Monoclinic Sr2PbGe3Sb3As from first principles

This crystal was derived from SrSn2Sb2 (R-3m) by replacing 25% of the Sb by As in an ordered pattern, then replacing Sn by Ge, then replacing 25% of the Ge by Pb in an ordered pattern.

Method
Our DFT code relaxed the cell in r2SCAN, with our DFT code's soft PAW datasets, plane waves to 500 eV, Gaussian smearing of 0.02 eV. That geometry also served for the hybrid HSE06 (VASP). A copy was also relaxed with PBEsol (our DFT code).

Computing times, on virtual CPUs of a shared AMD EPYC server
Method | k-points | One run
r2SCAN (our DFT code) | 6×4×6 | 3 min on 1 CPU
PBEsol (our DFT code) | 6×4×6 | 1.8 min on 1 CPU
LAK (VASP) | 6×4×6 | not given
B3LYP (VASP) | 3×2×3 | not given
HSE06 (VASP) | 3×2×3 | not given
One run is the wall time to compute the 10-atom cell from scratch, at fixed geometry with those k-points, plus any analysis of its bands, orbitals and charges, which differs between methods.

Spin-orbit coupling is left out of the properties listed below, though the crystal holds Pb and Sb.

Structure
data_Sr2PbGe3Sb3As
_symmetry_space_group_name_H-M 'Cm'
_symmetry_Int_Tables_number 8
_cell_length_a 18.599
_cell_length_b 4.301
_cell_length_c 7.458
_cell_angle_alpha 90
_cell_angle_beta 97.89
_cell_angle_gamma 90
loop_
_atom_site_label
_atom_site_fract_x
_atom_site_fract_y
_atom_site_fract_z
Sr1 0.0048 0 0.0069
Sr2 0.5069 0 0.496
Pb1 0.3006 0 0.0986
Ge1 0.8117 0 0.5969
Ge2 0.1828 0 0.3819
Ge3 0.6838 0 0.917
As1 0.6166 0 0.2059
Sb1 0.1224 0 0.7106
Sb2 0.8871 0 0.3064
Sb3 0.3832 0 0.7797

Stability
At 0 K, r2SCAN finds no imaginary vibration at the zone centre, though the machine-learned potential MACE-MPA-0 finds a vibration that is very soft or unstable. Its r2SCAN energy of mixing from Sr2Ge4Sb3As and Sr2Pb4Sb3As in the Cm structure is +26 meV/atom.

Properties
Property | r2SCAN | HSE06 | PBEsol
Band gap (eV) | 0.25 | 0.33 | n/a
Formation energy (eV/atom) | −0.386 | n/a | −0.332
Volume per atom (Å³) | 29.55 | n/a | 28.11
Bulk modulus (GPa) | n/a | n/a | 41

The r2SCAN gap is so narrow that the bands may be crossed or inverted.